Relaxed structures: Nb2O5

In Nb2O5, one Nb atom in 8 was replaced by Sc, Fe or Pt. All runs used one cell of 28 atoms, in which the atoms and the lattice relaxed.

Sc substituting for Nb in Nb2O5 (C2/c), 1 in 8, spin-polarized, relaxed in HSE06:
28
Lattice="6.4288 2.4591 0.0995 -1.4084 5.0074 5.4642 -1.3735 -4.9196 5.3939" pbc="T T T"
O 2.48 0.345 0.797
O -0.361 -0.595 1.426
Nb 4.236 1.297 1.427
O 3.291 2.785 2.069
O 0.786 2.215 2.648
O 4.177 0.204 2.887
O 1.738 -0.275 3.41
Nb 3.716 -1.383 4.065
Nb 3.433 3.775 4.142
Nb 0.587 1.377 4.227
O 5.342 3.115 4.16
O 2.558 2.182 4.837
O 2.698 -2.796 4.864
O 0.007 2.9 5.257
O 0.084 -2.124 5.358
O 3.607 -0.272 5.583
O 3.534 4.729 5.636
O 1.031 0.403 6.095
Nb 2.954 1.128 6.671
Nb 0.048 -1.162 6.832
Nb 0.018 3.844 6.821
O 4.678 1.93 6.868
O 1.786 2.847 7.558
O -0.305 2.395 8.025
O 2.875 0.289 8.241
O 0.448 -0.363 8.817
O 3.978 3.045 9.611
Sc -0.528 1.273 9.713

Sc substituting for Nb in Nb2O5 (C2/c), 1 in 8, spin-polarized, relaxed in PBEsol:
28
Lattice="6.4338 2.4611 0.0417 -1.4174 4.9051 5.4221 -1.4277 -4.9126 5.4262" pbc="T T T"
O -0.367 -0.539 1.408
Nb 4.258 1.277 1.373
O 3.258 2.767 2.033
O 0.748 2.227 2.614
O 4.249 0.192 2.843
O 1.731 -0.3 3.387
Nb 3.61 -1.343 4.052
Nb 0.673 1.192 4.11
O 5.343 3.017 4.065
Nb 3.485 3.68 4.065
O 2.596 -2.772 4.849
O 2.531 2.125 4.766
O 0.033 2.745 5.261
O -0.02 -2.157 5.366
O 3.563 -0.236 5.564
O 3.564 4.665 5.573
O 1.018 0.356 6.094
O 1.083 5.241 6.18
Nb 2.896 1.166 6.704
Nb -0.011 -1.15 6.843
O 4.622 1.977 6.834
Nb 0.005 3.754 6.774
O 1.76 2.752 7.501
O -0.415 2.25 7.962
O 2.841 0.234 8.242
O 0.401 -0.403 8.8
O 3.88 2.921 9.551
Sc -0.661 1.175 9.688

Sc substituting for Nb in Nb2O5 (C2/c), 1 in 8, spin-polarized, relaxed in r2SCAN:
28
Lattice="6.4442 2.4648 0.053 -1.4257 4.9529 5.4442 -1.4177 -4.9273 5.4232" pbc="T T T"
O 2.492 0.356 0.767
O -0.362 -0.55 1.422
Nb 4.262 1.298 1.398
O 3.279 2.788 2.03
O 0.762 2.192 2.599
O 4.193 0.213 2.883
O 1.744 -0.312 3.389
Nb 3.67 -1.378 4.072
O 5.342 3.044 4.094
Nb 3.445 3.723 4.11
Nb 0.605 1.29 4.161
O 2.543 2.135 4.787
O 2.649 -2.807 4.854
O -0.001 2.828 5.228
O 0.008 -2.134 5.339
O 3.586 -0.284 5.599
O 3.554 4.675 5.63
O 1.008 0.378 6.1
Nb 2.916 1.136 6.703
Nb 0.003 -1.164 6.829
Nb 0.007 3.81 6.771
O 4.643 1.958 6.851
O 1.76 2.793 7.513
O -0.393 2.349 8.003
O 2.853 0.266 8.27
O 0.402 -0.397 8.821
O 3.927 2.958 9.574
Sc -0.616 1.216 9.699

Fe substituting for Nb in Nb2O5 (C2/c), 1 in 8, spin-polarized, relaxed in HSE06:
28
Lattice="6.3227 2.464 0.0331 -1.3628 4.8175 5.3114 -1.4219 -4.8857 5.3585" pbc="T T T"
Nb 4.22 1.294 1.347
O -0.343 -0.534 1.381
O 3.19 2.795 1.999
O 0.715 2.186 2.535
O 4.168 0.26 2.817
O 1.692 -0.349 3.352
Nb 3.637 -1.313 3.964
Nb 0.685 1.156 4.003
O 5.231 2.976 3.996
Nb 3.431 3.634 4.009
O 2.483 2.086 4.658
O 0.07 -2.217 5.195
O 0.014 2.64 5.267
O 3.494 -0.328 5.481
O 3.515 4.575 5.522
O 1.03 5.197 5.94
O 0.992 0.312 6.01
Nb 2.796 1.143 6.628
O 4.536 1.904 6.636
Nb -0.018 -1.209 6.676
Nb 0.134 3.723 6.678
O 1.802 2.734 7.347
O -0.647 2.014 8.052
O 2.787 0.259 8.168
O 0.27 -0.297 8.724
O -2.295 0.525 9.336
Fe -0.539 1.213 9.46
O 1.121 1.982 9.973

Fe substituting for Nb in Nb2O5 (C2/c), 1 in 8, spin-polarized, relaxed in PBEsol:
28
Lattice="6.3384 2.4501 0.038 -1.3755 4.8247 5.2898 -1.4208 -4.859 5.3096" pbc="T T T"
O -0.358 -0.496 1.349
Nb 4.212 1.292 1.329
O 3.187 2.803 1.989
O 0.704 2.189 2.51
O 4.184 0.265 2.824
O 1.723 -0.357 3.35
Nb 3.648 -1.316 3.936
Nb 0.681 1.14 3.993
O 5.24 2.931 3.98
Nb 3.446 3.626 3.983
O 2.478 2.074 4.627
O 0.077 -2.2 5.135
O -0.002 2.636 5.216
O 3.517 -0.314 5.468
O 3.518 4.574 5.514
O 1.019 5.197 5.921
O 1.005 0.338 5.979
Nb -0.024 -1.185 6.636
Nb 2.815 1.179 6.58
O 4.55 1.96 6.596
Nb 0.087 3.699 6.669
O 1.815 2.755 7.296
O -0.652 2.074 7.958
O 2.797 0.279 8.143
O 0.269 -0.277 8.661
O -2.281 0.553 9.273
Fe -0.556 1.23 9.396
O 1.116 1.999 9.902

Fe substituting for Nb in Nb2O5 (C2/c), 1 in 8, spin-polarized, relaxed in r2SCAN:
28
Lattice="6.3462 2.4569 0.0218 -1.3867 4.8274 5.3087 -1.4364 -4.8723 5.3371" pbc="T T T"
Nb 4.223 1.295 1.342
O -0.356 -0.499 1.36
O 3.189 2.807 1.987
O 0.698 2.18 2.498
O 4.188 0.277 2.841
O 1.707 -0.355 3.35
Nb 3.646 -1.315 3.954
Nb 0.675 1.147 3.986
O 5.24 2.938 3.98
Nb 3.444 3.633 4.006
O 2.474 2.079 4.637
O 0.053 -2.197 5.14
O -0.016 2.65 5.221
O 3.508 -0.331 5.493
O 3.518 4.569 5.54
O 1.013 5.206 5.938
O 0.989 0.333 5.996
Nb -0.04 -1.194 6.644
Nb 2.799 1.167 6.615
O 4.538 1.95 6.606
Nb 0.087 3.711 6.668
O 1.798 2.753 7.319
O -0.682 2.044 7.983
O 2.787 0.284 8.181
O 0.247 -0.285 8.698
O -2.311 0.527 9.314
Fe -0.574 1.226 9.42
O 1.097 1.995 9.937

Pt substituting for Nb in Nb2O5 (C2/c), 1 in 8, spin-polarized, relaxed in HSE06:
28
Lattice="6.3838 2.4976 0.0519 -1.3533 4.8645 5.3346 -1.4304 -4.923 5.3678" pbc="T T T"
O 2.416 0.408 0.683
O -0.327 -0.567 1.413
Nb 4.286 1.32 1.38
O 3.256 2.809 2.015
O 0.752 2.194 2.55
O 4.218 0.266 2.828
O 1.725 -0.338 3.372
Nb 3.629 -1.3 3.977
Nb 0.725 1.177 4.018
O 5.324 3.048 4.044
Nb 3.499 3.653 4.034
O 2.54 2.109 4.685
O 0.043 -2.157 5.251
O 0.068 2.719 5.251
O 3.524 -0.297 5.509
O 3.533 4.638 5.523
O 1.006 0.353 6.051
Nb 2.847 1.145 6.652
O 4.593 1.933 6.708
Nb 0.148 3.711 6.719
Nb -0.014 -1.153 6.762
O 1.812 2.754 7.386
O -0.675 2.058 7.891
O 2.83 0.256 8.183
O 0.34 -0.376 8.701
O -2.378 0.513 9.35
Pt -0.544 1.226 9.583
O 1.225 2.043 10.04

Pt substituting for Nb in Nb2O5 (C2/c), 1 in 8, spin-polarized, relaxed in PBEsol:
28
Lattice="6.4099 2.445 0.083 -1.3669 4.8495 5.3045 -1.3871 -4.8784 5.3254" pbc="T T T"
Nb 4.267 1.299 1.37
O 6.038 1.957 1.412
O 3.239 2.805 2.026
O 0.745 2.182 2.509
O 4.275 0.273 2.861
O 1.773 -0.342 3.366
Nb 3.694 -1.301 3.95
Nb 0.761 1.177 4.016
Nb 3.589 3.607 4.013
O 5.374 2.949 4.06
O 2.565 2.077 4.653
O 0.074 -2.167 5.195
O 0.083 2.676 5.198
O 3.574 -0.28 5.483
O 3.56 4.6 5.518
O 1.059 0.351 6.032
O 1.067 5.208 6.018
Nb 2.895 1.197 6.624
Nb 0.018 -1.136 6.722
O 4.659 1.946 6.682
Nb 0.003 3.543 6.795
O 1.916 2.767 7.33
O -0.622 2.123 7.873
O 2.875 0.247 8.166
O 0.36 -0.352 8.672
O -2.343 0.503 9.295
Pt -0.516 1.185 9.554
O 1.244 2.026 9.975

Pt substituting for Nb in Nb2O5 (C2/c), 1 in 8, spin-polarized, relaxed in r2SCAN:
28
Lattice="6.4142 2.493 0.0422 -1.3745 4.8729 5.3294 -1.4455 -4.9133 5.3478" pbc="T T T"
O 2.431 0.406 0.68
O -0.337 -0.528 1.391
Nb 4.3 1.329 1.377
O 3.258 2.821 2.003
O 0.736 2.186 2.508
O 4.248 0.287 2.853
O 1.738 -0.341 3.365
Nb 3.649 -1.297 3.962
Nb 0.718 1.17 3.998
O 5.34 3.013 4.029
Nb 3.52 3.651 4.033
O 2.535 2.1 4.663
O 0.022 -2.142 5.202
O 0.043 2.725 5.201
O 3.541 -0.3 5.518
O 3.542 4.634 5.541
O 1.002 0.37 6.039
Nb 2.854 1.163 6.639
Nb -0.037 -1.136 6.737
O 4.598 1.974 6.675
Nb 0.104 3.694 6.706
O 1.821 2.776 7.355
O -0.696 2.08 7.851
O 2.833 0.274 8.193
O 0.318 -0.374 8.683
O -2.4 0.503 9.326
Pt -0.571 1.243 9.541
O 1.209 2.054 10.004
